Relaxed structures: Si2CGe

One point defect at a time was put into Si2CGe: C vacancy (site 3 of 3); Si vacancy (next to 4 Ge); Ge vacancy (site 3 of 3). The perfect cell has 32 atoms. Its lattice was held, and the atoms relaxed.

Si2CGe (Pmm2), relaxed in PBEsol (GPAW):
{"group": "Pmm2", "cell": {"a": 3.413, "b": 7.087, "c": 9.906}, "sites": [["C", "1b", 0, 0.5, 0.5308], ["C", "1b", 0, 0.5, 0.9634], ["C", "2h", 0.5, 0.2714, 0.7485], ["Ge", "1a", 0, 0, 0.5141], ["Ge", "1a", 0, 0, 0.9791], ["Ge", "2h", 0.5, 0.2845, 0.2466], ["Si", "1c", 0.5, 0, 0.1371], ["Si", "1c", 0.5, 0, 0.6724], ["Si", "1d", 0.5, 0.5, 0.0645], ["Si", "1d", 0.5, 0.5, 0.6348], ["Si", "2g", 0, 0.2818, 0.8502], ["Si", "2g", 0, 0.2952, 0.4066]]}

A neutral C vacancy (site 3 of 3) in Si2CGe (Pmm2), 32-atom cell, relaxed in PBEsol (GPAW):
{"group": "Amm2", "cell": {"a": 7.087, "b": 6.826, "c": 19.812}, "sites": [["C", "2b", 0.5, 0, 0.266], ["C", "2b", 0.5, 0, 0.4807], ["C", "2b", 0.5, 0, 0.7662], ["C", "8f", 0.2705, 0.2489, 0.3753], ["Ge", "2a", 0, 0, 0.2606], ["Ge", "2a", 0, 0, 0.4912], ["Ge", "2a", 0, 0, 0.7574], ["Ge", "2a", 0, 0, 0.9815], ["Ge", "8f", 0.2939, 0.2499, 0.6208], ["Si", "4c", 0.2818, 0, 0.4249], ["Si", "4c", 0.2951, 0, 0.2043], ["Si", "4c", 0.2952, 0, 0.7043], ["Si", "4c", 0.3267, 0, 0.9295], ["Si", "4d", 0, 0.2378, 0.069], ["Si", "4d", 0, 0.2427, 0.8417], ["Si", "4e", 0.5, 0.2462, 0.0223], ["Si", "4e", 0.5, 0.249, 0.8191]]}

A neutral Si vacancy (next to 4 Ge) in Si2CGe (Pmm2), 32-atom cell, relaxed in PBEsol (GPAW):
{"group": "Amm2", "cell": {"a": 7.087, "b": 6.826, "c": 19.812}, "sites": [["C", "4c", 0.2668, 0, 0.6278], ["C", "4c", 0.2707, 0, 0.1233], ["C", "4e", 0.5, 0.2444, 0.5161], ["C", "4e", 0.5, 0.2478, 0.2324], ["Ge", "4c", 0.2158, 0, 0.3589], ["Ge", "4c", 0.2845, 0, 0.8776], ["Ge", "4d", 0, 0.2045, 0.2452], ["Ge", "4d", 0, 0.246, 0.5053], ["Si", "2a", 0, 0, 0.085], ["Si", "2a", 0, 0, 0.5889], ["Si", "2a", 0, 0, 0.8146], ["Si", "2b", 0.5, 0, 0.0657], ["Si", "2b", 0.5, 0, 0.2867], ["Si", "2b", 0.5, 0, 0.5703], ["Si", "2b", 0.5, 0, 0.7824], ["Si", "8f", 0.2781, 0.2466, 0.1767], ["Si", "8f", 0.2974, 0.2224, 0.4519]]}

A neutral Ge vacancy (site 3 of 3) in Si2CGe (Pmm2), 32-atom cell, relaxed in PBEsol (GPAW):
{"group": "Amm2", "cell": {"a": 7.087, "b": 6.826, "c": 19.812}, "sites": [["C", "2b", 0.5, 0, 0.2653], ["C", "2b", 0.5, 0, 0.4765], ["C", "2b", 0.5, 0, 0.7668], ["C", "2b", 0.5, 0, 0.9825], ["C", "8f", 0.2691, 0.2441, 0.8715], ["Ge", "2a", 0, 0, 0.2595], ["Ge", "2a", 0, 0, 0.4886], ["Ge", "2a", 0, 0, 0.9905], ["Ge", "8f", 0.287, 0.2299, 0.6267], ["Si", "4c", 0.2626, 0, 0.7208], ["Si", "4c", 0.275, 0, 0.42], ["Si", "4c", 0.2816, 0, 0.9242], ["Si", "4c", 0.2965, 0, 0.2023], ["Si", "4d", 0, 0.1881, 0.8244], ["Si", "4d", 0, 0.2479, 0.5705], ["Si", "4e", 0.5, 0.2443, 0.5307], ["Si", "4e", 0.5, 0.2463, 0.8175]]}
